Relaxed structures: Al4NAs3

In Al4NAs3 at 4 GPa, every As atom was replaced by Sb or Bi. Each began in the structure of Al4NAs3, and the atoms and the lattice relaxed at 4 GPa within its symmetry.

Al4NAs3 (Amm2), at 4 GPa, relaxed in PBEsol (VASP):
{"group": "Amm2", "cell": {"a": 3.702, "b": 7.54, "c": 10.485}, "sites": [["Al", "2a", 0, 0, 0.0317], ["Al", "2a", 0, 0, 0.4966], ["Al", "4e", 0.5, 0.2116, 0.2325], ["As", "2b", 0.5, 0, 0.6336], ["As", "4d", 0, 0.2418, 0.8735], ["N", "2b", 0.5, 0, 0.1263]]}

Al4NAs3 (Amm2), at 4 GPa, relaxed in LDA (CP2K):
{"group": "Amm2", "cell": {"a": 3.679, "b": 7.471, "c": 10.392}, "sites": [["Al", "2a", 0, 0, 0.0305], ["Al", "2a", 0, 0, 0.4972], ["Al", "4e", 0.5, 0.2122, 0.233], ["As", "2b", 0.5, 0, 0.6331], ["As", "4d", 0, 0.243, 0.8732], ["N", "2b", 0.5, 0, 0.1267]]}

Al4NSb3 (Amm2), at 4 GPa, relaxed in PBEsol (VASP):
{"group": "Amm2", "cell": {"a": 3.858, "b": 8.72, "c": 9.771}, "sites": [["Al", "2a", 0, 0, 0.0016], ["Al", "2a", 0, 0, 0.5466], ["Al", "4e", 0.5, 0.1819, 0.1934], ["N", "2b", 0.5, 0, 0.0896], ["Sb", "2b", 0.5, 0, 0.7232], ["Sb", "4d", 0, 0.2235, 0.3761]]}

Al4NSb3 (Amm2), at 4 GPa, relaxed in LDA (CP2K):
{"group": "Amm2", "cell": {"a": 3.883, "b": 8.569, "c": 9.784}, "sites": [["Al", "2a", 0, 0, 0.0035], ["Al", "2a", 0, 0, 0.542], ["Al", "4e", 0.5, 0.1797, 0.2012], ["N", "2b", 0.5, 0, 0.0926], ["Sb", "2b", 0.5, 0, 0.7111], ["Sb", "4d", 0, 0.2249, 0.3742]]}

Al4NBi3 (Amm2), at 4 GPa, relaxed in PBEsol (VASP):
{"group": "Amm2", "cell": {"a": 3.136, "b": 8.503, "c": 12.265}, "sites": [["Al", "2a", 0, 0, 0.5814], ["Al", "2a", 0, 0, 0.999], ["Al", "4e", 0.5, 0.2091, 0.1464], ["Bi", "2b", 0.5, 0, 0.7833], ["Bi", "4d", 0, 0.1854, 0.3788], ["N", "2b", 0.5, 0, 0.0858]]}

Al4NBi3 (Amm2), at 4 GPa, relaxed in r2SCAN (VASP):
{"group": "Amm2", "cell": {"a": 3.152, "b": 8.517, "c": 12.395}, "sites": [["Al", "2a", 0, 0, 0.5818], ["Al", "2a", 0, 0, 0.9998], ["Al", "4e", 0.5, 0.207, 0.1467], ["Bi", "2b", 0.5, 0, 0.7807], ["Bi", "4d", 0, 0.1863, 0.38], ["N", "2b", 0.5, 0, 0.0843]]}

Al4NBi3 (Amm2), at 4 GPa, relaxed in LDA (CP2K):
{"group": "Amm2", "cell": {"a": 3.126, "b": 8.49, "c": 12.145}, "sites": [["Al", "2a", 0, 0, 0.5803], ["Al", "2a", 0, 0, 0.9977], ["Al", "4e", 0.5, 0.2054, 0.1482], ["Bi", "2b", 0.5, 0, 0.7784], ["Bi", "4d", 0, 0.1866, 0.3817], ["N", "2b", 0.5, 0, 0.0839]]}
